Relaxed structures from a DFT study of Co on Si's site in Si (Fd-3m)

They can include metastable forms, forms that only their symmetry keeps from distorting, and reference structures, such as a clean host or a free molecule. Many lattices were held, and may come from another functional.

A supercell with the defect (1 Co and 63 Si atoms, charge -1), relaxed in r2SCAN:
64
Lattice="0 0 10.8796 0 -10.8796 0 10.8796 0 0" pbc="T T T"
Co 0.68 -10.199 0.68
Si 6.12 -10.199 0.68
Si 3.375 -7.504 0.67
Si 8.864 -7.504 0.69
Si 0.68 -4.759 0.68
Si 6.12 -4.759 0.68
Si 3.375 -2.015 0.69
Si 8.864 -2.015 0.67
Si 10.281 -8.92 1.96
Si 4.751 -8.841 2.038
Si 2.038 -6.128 2.038
Si 7.487 -6.126 2.035
Si 4.753 -3.392 2.035
Si 10.202 -3.39 2.038
Si 7.489 -0.677 2.038
Si 1.959 -0.599 1.959
Si 3.375 -10.209 3.375
Si 8.864 -10.189 3.375
Si 0.67 -7.503 3.375
Si 6.121 -7.483 3.396
Si 3.396 -4.758 3.396
Si 8.844 -4.76 3.396
Si 0.69 -2.015 3.375
Si 6.119 -2.035 3.396
Si 2.038 -8.841 4.751
Si 7.487 -8.844 4.753
Si 4.758 -6.121 4.758
Si 10.204 -6.126 4.753
Si 2.036 -3.392 4.753
Si 7.482 -3.397 4.758
Si 4.753 -0.675 4.753
Si 10.202 -0.677 4.751
Si 0.68 -10.199 6.12
Si 6.12 -10.199 6.12
Si 3.396 -7.483 6.121
Si 8.844 -7.483 6.119
Si 0.68 -4.759 6.12
Si 6.12 -4.759 6.12
Si 3.396 -2.035 6.119
Si 8.844 -2.035 6.121
Si 4.753 -8.844 7.486
Si 10.202 -8.841 7.489
Si 2.036 -6.126 7.486
Si 7.482 -6.121 7.482
Si 4.758 -3.397 7.482
Si 10.204 -3.392 7.487
Si 2.038 -0.677 7.489
Si 7.487 -0.675 7.487
Si 6.119 -7.483 8.844
Si 3.396 -4.76 8.844
Si 8.844 -4.758 8.844
Si 6.121 -2.035 8.844
Si 3.375 -10.189 8.864
Si 8.864 -10.209 8.864
Si 0.69 -7.503 8.864
Si 0.67 -2.015 8.864
Si 7.489 -8.841 10.202
Si 4.753 -6.126 10.204
Si 10.202 -6.128 10.202
Si 2.038 -3.39 10.202
Si 7.487 -3.392 10.204
Si 4.751 -0.677 10.202
Si 1.959 -8.92 10.28
Si 10.281 -0.599 10.28

A supercell with the defect (1 Co and 215 Si atoms, charge -1), relaxed in r2SCAN:
216
Lattice="0 0 16.3194 0 -16.3194 0 16.3194 0 0" pbc="T T T"
Si 14.355 -2.001 0.646
Co 0.425 -15.621 0.698
Si 6.1 -15.642 0.678
Si 11.586 -15.639 0.681
Si 3.32 -12.986 0.679
Si 8.843 -12.926 0.681
Si 14.322 -12.932 0.726
Si 0.682 -10.205 0.686
Si 6.101 -10.223 0.681
Si 11.562 -10.201 0.689
Si 3.404 -7.481 0.679
Si 8.833 -7.477 0.681
Si 14.281 -7.48 0.68
Si 0.685 -4.757 0.672
Si 6.107 -4.743 0.679
Si 11.576 -4.746 0.674
Si 3.338 -1.995 0.677
Si 8.844 -2.034 0.678
Si 1.874 -0.522 1.844
Si 4.738 -14.278 2.041
Si 10.212 -14.281 2.038
Si 7.478 -11.565 2.041
Si 12.928 -11.561 2.044
Si 4.765 -8.837 2.042
Si 10.196 -8.836 2.04
Si 15.64 -8.839 2.042
Si 2.041 -6.117 2.035
Si 7.476 -6.104 2.035
Si 12.922 -6.115 2.038
Si 4.727 -3.37 2.019
Si 10.215 -3.385 2.036
Si 15.644 -3.392 2.032
Si 7.474 -0.674 2.034
Si 12.979 -0.659 2.026
Si 15.77 -14.215 2.104
Si 2.04 -11.559 2.055
Si 3.32 -15.641 3.333
Si 0.679 -1.975 3.333
Si 8.843 -15.639 3.393
Si 14.322 -15.593 3.388
Si 6.113 -12.925 3.395
Si 11.564 -12.916 3.404
Si 3.405 -10.195 3.4
Si 8.837 -10.199 3.399
Si 14.277 -10.19 3.408
Si 0.683 -7.477 3.398
Si 6.123 -7.47 3.396
Si 11.556 -7.472 3.398
Si 14.286 -4.754 3.391
Si 3.396 -4.745 3.389
Si 8.843 -4.745 3.392
Si 6.101 -2.03 3.386
Si 11.594 -2.02 3.38
Si 0.678 -12.835 3.484
Si 2.031 -3.359 4.719
Si 7.472 -3.387 4.746
Si 4.718 -0.661 4.719
Si 10.214 -0.674 4.747
Si 15.641 -0.666 4.747
Si 2.04 -14.265 4.761
Si 7.478 -14.279 4.754
Si 12.928 -14.275 4.759
Si 4.762 -11.559 4.761
Si 10.198 -11.558 4.761
Si 15.631 -11.505 4.814
Si 2.041 -8.835 4.762
Si 7.479 -8.835 4.76
Si 12.915 -8.83 4.761
Si 4.758 -6.108 4.752
Si 10.196 -6.11 4.756
Si 15.641 -6.114 4.755
Si 12.927 -3.392 4.753
Si 0.682 -15.633 6.115
Si 6.101 -15.638 6.097
Si 11.562 -15.631 6.118
Si 3.405 -12.919 6.124
Si 8.837 -12.92 6.12
Si 14.277 -12.911 6.129
Si 6.12 -10.198 6.121
Si 11.56 -10.198 6.121
Si 3.403 -7.473 6.115
Si 8.841 -7.476 6.118
Si 14.282 -7.473 6.12
Si 6.122 -4.753 6.112
Si 11.562 -4.752 6.113
Si 0.682 -4.737 6.096
Si 3.395 -2.031 6.103
Si 8.844 -2.033 6.103
Si 14.286 -2.029 6.111
Si 0.683 -10.168 6.151
Si 4.765 -14.278 7.482
Si 10.196 -14.28 7.484
Si 15.64 -14.277 7.48
Si 2.041 -11.557 7.484
Si 7.479 -11.56 7.484
Si 12.915 -11.558 7.489
Si 4.757 -8.838 7.481
Si 10.199 -8.838 7.482
Si 15.638 -8.824 7.496
Si 2.039 -6.109 7.468
Si 7.478 -6.117 7.477
Si 12.918 -6.114 7.477
Si 4.758 -3.393 7.466
Si 10.196 -3.395 7.471
Si 15.64 -3.394 7.473
Si 2.04 -0.675 7.475
Si 7.476 -0.675 7.462
Si 12.92 -0.676 7.475
Si 3.404 -15.64 8.838
Si 8.833 -15.638 8.843
Si 14.281 -15.64 8.839
Si 0.683 -12.921 8.842
Si 6.123 -12.923 8.849
Si 11.556 -12.922 8.847
Si 3.403 -10.204 8.846
Si 8.841 -10.201 8.843
Si 14.282 -10.2 8.846
Si 0.684 -7.479 8.841
Si 6.121 -7.481 8.839
Si 11.563 -7.48 8.84
Si 3.404 -4.758 8.829
Si 8.842 -4.759 8.835
Si 14.283 -4.758 8.835
Si 0.684 -2.039 8.835
Si 6.125 -2.038 8.827
Si 11.558 -2.037 8.833
Si 2.041 -14.284 10.203
Si 7.476 -14.285 10.216
Si 12.922 -14.281 10.204
Si 4.758 -11.567 10.211
Si 10.196 -11.563 10.209
Si 15.641 -11.564 10.206
Si 2.039 -8.852 10.21
Si 7.478 -8.843 10.203
Si 12.918 -8.843 10.205
Si 4.759 -6.122 10.198
Si 10.2 -6.12 10.199
Si 15.639 -6.132 10.187
Si 2.043 -3.404 10.191
Si 7.481 -3.399 10.195
Si 12.916 -3.398 10.193
Si 4.769 -0.682 10.193
Si 10.204 -0.679 10.203
Si 15.642 -0.681 10.198
Si 0.687 -4.789 11.531
Si 3.412 -2.046 11.545
Si 0.685 -15.648 11.562
Si 6.107 -15.641 11.576
Si 11.576 -15.645 11.573
Si 3.396 -12.93 11.575
Si 8.843 -12.928 11.574
Si 14.286 -12.928 11.566
Si 0.682 -10.223 11.582
Si 6.122 -10.208 11.566
Si 11.562 -10.207 11.568
Si 3.404 -7.49 11.561
Si 8.842 -7.484 11.56
Si 14.283 -7.485 11.561
Si 6.123 -4.763 11.556
Si 11.561 -4.761 11.558
Si 8.841 -2.04 11.56
Si 14.281 -2.046 11.553
Si 4.727 -14.3 12.95
Si 10.215 -14.283 12.934
Si 15.644 -14.288 12.928
Si 7.472 -11.573 12.932
Si 12.927 -11.566 12.927
Si 4.758 -8.853 12.927
Si 10.196 -8.848 12.925
Si 15.64 -8.847 12.926
Si 2.043 -6.128 12.916
Si 7.481 -6.124 12.92
Si 12.916 -6.127 12.921
Si 15.634 -3.451 12.868
Si 4.765 -3.403 12.916
Si 10.203 -3.399 12.921
Si 2.052 -0.699 12.907
Si 7.481 -0.681 12.923
Si 12.949 -0.681 12.941
Si 2.031 -11.601 12.96
Si 0.698 -2.127 14.193
Si 14.355 -15.673 14.319
Si 3.338 -15.642 14.325
Si 8.844 -15.641 14.285
Si 0.679 -12.986 14.344
Si 6.101 -12.934 14.29
Si 11.594 -12.939 14.3
Si 3.395 -10.217 14.289
Si 8.844 -10.216 14.287
Si 14.286 -10.208 14.29
Si 0.684 -7.484 14.28
Si 6.125 -7.492 14.281
Si 11.558 -7.487 14.282
Si 3.412 -4.774 14.274
Si 8.841 -4.76 14.28
Si 14.281 -4.766 14.274
Si 6.118 -2.038 14.281
Si 11.57 -2.04 14.28
Si 7.474 -14.286 15.645
Si 10.214 -11.572 15.645
Si 7.476 -8.857 15.644
Si 2.04 -8.845 15.644
Si 12.92 -8.844 15.643
Si 4.769 -6.126 15.638
Si 10.204 -6.116 15.64
Si 15.642 -6.121 15.639
Si 2.052 -3.413 15.621
Si 7.481 -3.396 15.639
Si 12.949 -3.378 15.639
Si 4.741 -0.687 15.632
Si 10.213 -0.676 15.644
Si 15.858 -0.719 15.601
Si 12.979 -14.293 15.661
Si 4.718 -11.601 15.658
Si 15.64 -11.573 15.653
Si 1.874 -14.476 15.798

A supercell with the defect (1 Co and 63 Si atoms, charge -1), relaxed in HSE06 with r2SCAN's correction to the forces for the k-mesh:
64
Lattice="0 0 10.8634 0 -10.8634 0 10.8634 0 0" pbc="T T T"
Co 0.827 -10.593 0.531
Si 8.943 -7.586 0.646
Si 8.817 -2.008 0.632
Si 6.108 -10.169 0.683
Si 3.364 -7.49 0.679
Si 6.123 -4.777 0.676
Si 0.676 -4.74 0.682
Si 3.345 -1.95 0.752
Si 10.482 -9.135 1.74
Si 7.544 -6.156 2.004
Si 2.049 -6.1 2.042
Si 4.741 -3.385 2.045
Si 10.205 -3.331 2.016
Si 7.466 -0.687 2.028
Si 4.756 -8.81 2.056
Si 2.056 -0.463 2.222
Si 8.934 -10.218 3.287
Si 0.712 -7.586 3.278
Si 6.146 -7.46 3.382
Si 3.398 -4.749 3.412
Si 8.863 -4.743 3.358
Si 0.726 -2.009 3.405
Si 6.116 -2.037 3.403
Si 3.506 -10.163 3.524
Si 7.524 -8.843 4.698
Si 10.217 -6.156 4.677
Si 7.482 -3.405 4.74
Si 2.057 -8.802 4.779
Si 4.766 -6.11 4.759
Si 2.037 -3.393 4.772
Si 4.791 -0.696 4.814
Si 10.193 -0.687 4.756
Si 0.675 -10.169 6.113
Si 6.12 -10.18 6.102
Si 8.84 -7.46 6.075
Si 3.392 -7.437 6.142
Si 0.682 -4.778 6.098
Si 6.109 -4.74 6.113
Si 3.382 -2.03 6.144
Si 8.819 -2.037 6.106
Si 7.407 -0.696 7.43
Si 4.714 -8.823 7.507
Si 10.166 -8.81 7.465
Si 2.02 -6.099 7.507
Si 7.462 -6.111 7.455
Si 4.73 -3.399 7.491
Si 10.177 -3.385 7.48
Si 2.01 -0.662 7.498
Si 8.698 -10.163 8.715
Si 6.079 -7.437 8.83
Si 8.81 -4.749 8.823
Si 6.078 -2.03 8.84
Si 3.308 -10.159 8.913
Si 0.679 -7.49 8.857
Si 3.354 -4.714 8.867
Si 0.606 -1.95 8.876
Si 7.442 -8.802 10.164
Si 4.714 -6.099 10.202
Si 10.179 -6.1 10.173
Si 7.45 -3.392 10.184
Si 2 -3.314 10.221
Si 4.723 -0.662 10.211
Si 10 -0.462 10.164
Si 1.833 -8.851 10.387

A supercell with the defect (1 Co and 63 Si atoms, charge -1), relaxed in HSE06 with r2SCAN's correction to the forces for the k-mesh:
64
Lattice="0 0 10.8634 0 -10.8634 0 10.8634 0 0" pbc="T T T"
Co 0.68 -10.185 0.678
Si 6.112 -10.185 0.678
Si 3.373 -7.492 0.668
Si 8.85 -7.492 0.688
Si 0.68 -4.754 0.678
Si 6.112 -4.754 0.678
Si 3.373 -2.015 0.688
Si 8.85 -2.015 0.668
Si 10.256 -8.899 1.965
Si 4.743 -8.827 2.036
Si 2.034 -6.118 2.036
Si 7.474 -6.116 2.033
Si 4.745 -3.387 2.033
Si 10.185 -3.385 2.036
Si 7.476 -0.676 2.036
Si 1.963 -0.605 1.965
Si 3.373 -10.195 3.371
Si 8.85 -10.176 3.371
Si 0.67 -7.492 3.371
Si 6.113 -7.473 3.39
Si 3.392 -4.753 3.39
Si 8.831 -4.755 3.39
Si 0.69 -2.015 3.371
Si 6.111 -2.034 3.39
Si 2.034 -8.827 4.745
Si 7.474 -8.83 4.747
Si 10.188 -6.116 4.747
Si 2.031 -3.387 4.747
Si 4.745 -0.673 4.747
Si 10.185 -0.676 4.745
Si 4.75 -6.111 4.752
Si 7.469 -3.392 4.752
Si 0.68 -10.185 6.11
Si 6.112 -10.185 6.11
Si 3.392 -7.473 6.111
Si 8.831 -7.473 6.109
Si 0.68 -4.754 6.11
Si 6.112 -4.754 6.11
Si 3.392 -2.034 6.109
Si 8.831 -2.034 6.111
Si 4.745 -8.83 7.476
Si 10.185 -8.827 7.478
Si 2.031 -6.116 7.476
Si 7.469 -6.111 7.471
Si 4.75 -3.392 7.471
Si 10.188 -3.387 7.476
Si 2.034 -0.676 7.478
Si 7.474 -0.673 7.476
Si 3.373 -10.176 8.848
Si 8.85 -10.195 8.848
Si 0.69 -7.492 8.848
Si 6.111 -7.473 8.829
Si 3.392 -4.755 8.829
Si 8.831 -4.753 8.829
Si 0.67 -2.015 8.848
Si 6.113 -2.034 8.829
Si 7.476 -8.827 10.187
Si 4.745 -6.116 10.19
Si 10.185 -6.118 10.187
Si 2.034 -3.385 10.187
Si 7.474 -3.387 10.19
Si 4.743 -0.676 10.187
Si 1.963 -8.899 10.259
Si 10.256 -0.605 10.259

A supercell with the defect (1 Co and 63 Si atoms, charge -1), relaxed in PBEsol with r2SCAN's correction to the forces for the k-mesh:
64
Lattice="0 0 10.8716 0 -10.8716 0 10.8716 0 0" pbc="T T T"
Co 1.074 -10.348 0.291
Si 8.971 -7.597 0.646
Si 6.106 -10.197 0.694
Si 3.476 -7.336 0.699
Si 0.666 -4.751 0.692
Si 6.167 -4.768 0.692
Si 8.796 -2.075 0.684
Si 3.315 -2.013 0.747
Si 10.61 -9.139 1.62
Si 4.719 -8.838 2.035
Si 7.541 -6.201 2.01
Si 1.802 -0.628 2.037
Si 2.054 -6.069 2.077
Si 4.763 -3.393 2.056
Si 10.168 -3.41 2.063
Si 7.47 -0.695 2.053
Si 9.007 -10.219 3.223
Si 0.713 -7.597 3.259
Si 3.338 -10.233 3.355
Si 6.131 -7.509 3.383
Si 8.831 -4.804 3.399
Si 0.675 -2.078 3.438
Si 6.108 -2.035 3.429
Si 3.415 -4.734 3.452
Si 2.037 -8.853 4.749
Si 7.546 -8.883 4.684
Si 10.22 -6.2 4.689
Si 4.771 -6.146 4.768
Si 2.048 -3.377 4.802
Si 7.469 -3.42 4.762
Si 4.727 -0.668 4.764
Si 10.176 -0.695 4.761
Si 0.664 -10.197 6.124
Si 6.111 -10.186 6.119
Si 3.386 -7.489 6.125
Si 8.846 -7.509 6.098
Si 0.666 -4.768 6.064
Si 6.101 -4.761 6.129
Si 8.802 -2.035 6.124
Si 3.368 -1.987 6.168
Si 2.054 -6.052 7.426
Si 10.195 -8.837 7.51
Si 7.463 -6.145 7.459
Si 4.751 -3.363 7.48
Si 10.175 -3.392 7.469
Si 7.466 -0.667 7.504
Si 4.67 -8.855 7.561
Si 1.981 -0.656 7.557
Si 6.105 -7.488 8.844
Si 0.658 -7.333 8.751
Si 3.395 -4.718 8.836
Si 8.778 -4.733 8.816
Si 8.875 -10.231 8.893
Si 0.613 -2.011 8.917
Si 6.062 -1.987 8.863
Si 3.201 -10.132 9.029
Si 7.48 -8.852 10.193
Si 4.803 -6.052 10.177
Si 10.153 -6.069 10.177
Si 2.019 -3.384 10.212
Si 7.43 -3.375 10.184
Si 4.673 -0.656 10.25
Si 1.837 -8.436 10.388
Si 10.196 -0.621 10.43

A supercell with the defect (1 Co and 63 Si atoms, charge -1), relaxed in PBEsol with r2SCAN's correction to the forces for the k-mesh:
64
Lattice="0 0 10.8716 0 -10.8716 0 10.8716 0 0" pbc="T T T"
Co 0.68 -10.193 0.679
Si 6.116 -10.193 0.679
Si 3.37 -7.503 0.666
Si 8.862 -7.503 0.691
Si 0.68 -4.757 0.679
Si 6.116 -4.757 0.679
Si 3.37 -2.011 0.691
Si 8.862 -2.011 0.666
Si 10.285 -8.926 1.946
Si 1.944 -0.585 1.946
Si 4.744 -8.835 2.036
Si 2.035 -6.125 2.036
Si 7.481 -6.122 2.034
Si 4.748 -3.389 2.034
Si 10.194 -3.385 2.036
Si 7.484 -0.676 2.036
Si 3.37 -10.205 3.368
Si 8.862 -10.181 3.368
Si 0.668 -7.503 3.368
Si 6.117 -7.48 3.392
Si 3.394 -4.756 3.392
Si 8.839 -4.758 3.392
Si 0.693 -2.011 3.368
Si 6.115 -2.035 3.392
Si 2.035 -8.835 4.746
Si 7.481 -8.837 4.75
Si 10.196 -6.122 4.75
Si 2.033 -3.389 4.75
Si 4.748 -0.674 4.75
Si 10.194 -0.676 4.746
Si 4.753 -6.117 4.755
Si 7.476 -3.394 4.755
Si 0.68 -10.193 6.114
Si 6.116 -10.193 6.114
Si 3.394 -7.48 6.115
Si 8.839 -7.48 6.114
Si 0.68 -4.757 6.114
Si 6.116 -4.757 6.114
Si 3.394 -2.035 6.114
Si 8.839 -2.035 6.115
Si 4.748 -8.837 7.483
Si 10.194 -8.835 7.486
Si 2.033 -6.122 7.483
Si 7.476 -6.117 7.477
Si 4.753 -3.394 7.477
Si 10.196 -3.389 7.483
Si 2.035 -0.676 7.486
Si 7.481 -0.674 7.483
Si 6.115 -7.48 8.837
Si 3.394 -4.758 8.837
Si 8.839 -4.756 8.837
Si 6.117 -2.035 8.837
Si 3.37 -10.181 8.861
Si 8.862 -10.205 8.861
Si 0.693 -7.503 8.861
Si 0.668 -2.011 8.861
Si 7.484 -8.835 10.196
Si 4.748 -6.122 10.198
Si 10.194 -6.125 10.196
Si 2.035 -3.385 10.196
Si 7.481 -3.389 10.198
Si 4.744 -0.676 10.196
Si 1.944 -8.926 10.286
Si 10.285 -0.585 10.286
